CrFe3Ge8 (C222)

This crystal was built from MnFe3Ge8 (C222; itself made from FeGe2 by substitution) by replacing Mn by Cr.

How was it computed?
The geometry is from LDA (our DFT code, 420 eV cutoff) under symmetry constraints. Single-point runs followed with PBEsol (VASP). Values from the machine-learned potential SevenNet-0 follow a separate relaxation.

Computing times, on virtual CPUs of a shared Intel Xeon (Granite Rapids) server
Method | k-points | One run
LDA (our DFT code) | 8×8×4 | 1.7 min on 12 CPUs
PBEsol (VASP) | 8×8×4 | not given
SevenNet-0 | n/a | under 1 s on 1 CPU
One run is the wall time to compute the 12-atom cell from scratch, at fixed geometry with those k-points, plus any analysis of its bands, orbitals and charges, which differs between methods.

The density of states is a broadened average over interpolated bands, and can be 20% or more from the value at the Fermi level itself. Bulk CrFe3Ge8 was computed with parallel spins. At its relaxed geometry under LDA, the lower of two antiparallel starts ends within 15 meV per magnetic atom, so the true order is left open.

What does the calculation predict?
Property | Method and value
Formation energy (eV/atom) | LDA gives −0.131, SevenNet-0 gives −0.084
Spin moment per atom (μB) | LDA gives 0.29, PBEsol gives 0.34
Volume per atom (Å³) | LDA gives 13.54, SevenNet-0 gives 14.81
Density of states within 0.4 eV of E_F (states/eV per atom) | LDA gives 0.65, PBEsol gives 0.59

It has no band gap in LDA, and the states at the Fermi level are mainly Fe d and Cr d.

What is known of its stability?
At 0 K, SevenNet-0 finds it unstable, with imaginary vibration at the zone centre (down to 34i cm⁻¹).

Where are the atoms?
The crystal is orthorhombic (C222). Its primitive cell in POSCAR format:
CrFe3Ge8
1.0
-4.0966 0 2.421
4.0966 0 2.421
0 8.191 0
Cr Fe Ge
1 3 8
Direct
0.5 0.5 0
0 0 0
0.5 0.5 0.5
0 0 0.5
0.5 0 0.5925
0.8407 0.6538 0.7484
0.1593 0.3462 0.7484
0.5 0 0.9058
0 0.5 0.0942
0.3462 0.1593 0.2516
0.6538 0.8407 0.2516
0 0.5 0.4075